Relaxed structures: ZnAl2O4

One point defect at a time was put into ZnAl2O4: O vacancy; Al-on-Zn antisite; Li interstitial. The perfect cell has 28 atoms. Its lattice was held, and the atoms relaxed.

A neutral O vacancy in ZnAl2O4 (Fd-3m), 28-atom cell, relaxed in LDA (VASP):
27
Lattice="0 -4.0126 -4.0126 0 -4.0126 4.0126 -8.0251 0 0" pbc="T T T"
Al -7.045 -3.019 -2.987
O -5.127 -2.931 -2.871
O -1.099 -5.131 -1.125
O -6.891 -2.924 -1.089
O -5.127 -1.142 -1.081
Al -2.973 -5.005 -1.033
Al -4.996 -3.036 -0.976
Al -7.045 -1.026 -0.994
O -3.096 -3.144 -0.869
O -4.854 -4.946 -0.835
Zn -0.012 -4.022 0.01
O -0.912 -7.109 0.901
O -4.854 -3.177 0.934
O -7.131 -0.905 0.905
Al -5.021 -5.056 1.044
Al -2.973 -2.98 0.993
Al -1.009 -0.982 0.982
O -6.902 -5.139 1.126
O -1.099 -2.887 1.118
O -2.901 -1.106 1.106
Zn -2.241 -5.756 1.743
Zn -6.003 -2.022 2.022
O -2.888 -2.889 2.889
Al -0.99 -3.017 3.017
O -0.912 -4.913 3.097
O -7.118 -3.133 3.133
Zn -4.004 -3.996 3.996

A neutral Al-on-Zn antisite in ZnAl2O4 (Fd-3m), 28-atom cell, relaxed in LDA (VASP):
{"group": "P-4m2", "cell": {"a": 5.675, "c": 8.025}, "sites": [["Al", "1a", 0, 0, 0], ["Al", "4j", 0, 0.2495, 0.3757], ["Al", "4k", 0.2531, 0.5, 0.1231], ["O", "4j", 0, 0.2205, 0.6114], ["O", "4j", 0, 0.2645, 0.1275], ["O", "4k", 0.2176, 0.5, 0.3537], ["O", "4k", 0.2773, 0.5, 0.8897], ["Zn", "1c", 0.5, 0.5, 0.5], ["Zn", "2g", 0, 0.5, 0.7475]]}

A neutral Li interstitial in ZnAl2O4 (Fd-3m), 28-atom cell, relaxed in LDA (VASP):
29
Lattice="0 -4.0126 -4.0126 0 -4.0126 4.0126 -8.0251 0 0" pbc="T T T"
Zn -2.143 -2.206 -1.83
O -6.836 -2.799 -1.228
O -1.109 -5.131 -1.077
Al -3.04 -5.081 -0.984
Al -5.016 -3.017 -1.011
O -4.921 -4.928 -0.881
O -3.196 -3.234 -0.793
Zn -7.889 -3.836 -0.2
Zn -4.002 -0.03 0.014
O -0.897 -7.096 0.887
Al -6.992 -7.003 0.938
O -3.065 -4.962 0.935
O -4.921 -3.147 0.9
O -7.154 -0.874 0.858
Al -5.016 -5.023 0.995
Li -1.003 -5.012 1.007
Al -1.003 -1.012 0.994
O -5.111 -6.9 1.091
O -6.966 -5.084 1.057
Al -3.04 -3.043 1.053
O -1.108 -2.952 1.102
O -2.878 -1.148 1.132
Zn -6.03 -1.993 1.977
O -5.11 -5.119 2.872
O -2.886 -2.922 2.907
Al -6.991 -4.966 2.976
Al -1.003 -3.016 3.003
O -0.898 -4.916 3.066
O -7.145 -3.112 3.096
